Trigonal Mo2V2S7Te from first principles

The starting structure is that of MoS2 (P6_3/mmc), with 1/8 of the S replaced by Te and 1/2 of the Mo replaced by V in one ordered arrangement.

VASP relaxed the cell in PBE+D3(BJ), with PBE PAW potentials (S, V_sv, Mo_sv, Te), a 500 eV cutoff, Gaussian smearing of 0.1 eV.

Computing times, on virtual CPUs of a shared server
Method | k-points | One run
PBE+D3(BJ) (VASP) | 11×11×1 | 3 min on 8 CPUs
One run is the wall time to compute the 12-atom cell from scratch, at fixed geometry with those k-points, plus any analysis of its bands, orbitals and charges, which differs between methods.

The density of states is a broadened average over interpolated bands, and can be 20% or more from the value at the Fermi level itself. The formation energy's elemental references include the S8 molecule. The spins were started parallel, and another order may lie lower.

Formation energy (eV/atom): PBE+D3(BJ) gives −0.882
Spin moment per atom (μB): PBE+D3(BJ) gives 0.12
Volume per atom (Å³): PBE+D3(BJ) gives 17.59
Density of states within 0.4 eV of E_F (states/eV per atom): PBE+D3(BJ) gives 0.36

It has no band gap in PBE+D3(BJ), and the states at the Fermi level are mainly V d.

{"space_group": "P3m1 (No. 156)", "abc_angstrom": [3.189, 3.189, 23.963], "angles": [90, 90, 120], "sites": [["S", "1a", 0, 0, 0.178], ["S", "1b", 0.3333, 0.6667, 0.4473], ["S", "1a", 0, 0, 0.0558], ["S", "1b", 0.3333, 0.6667, 0.8144], ["S", "1a", 0, 0, 0.6944], ["S", "1b", 0.3333, 0.6667, 0.937], ["S", "1a", 0, 0, 0.5651], ["V", "1b", 0.3333, 0.6667, 0.1165], ["V", "1a", 0, 0, 0.8759], ["Mo", "1a", 0, 0, 0.3845], ["Mo", "1b", 0.3333, 0.6667, 0.6296], ["Te", "1b", 0.3333, 0.6667, 0.3015]]}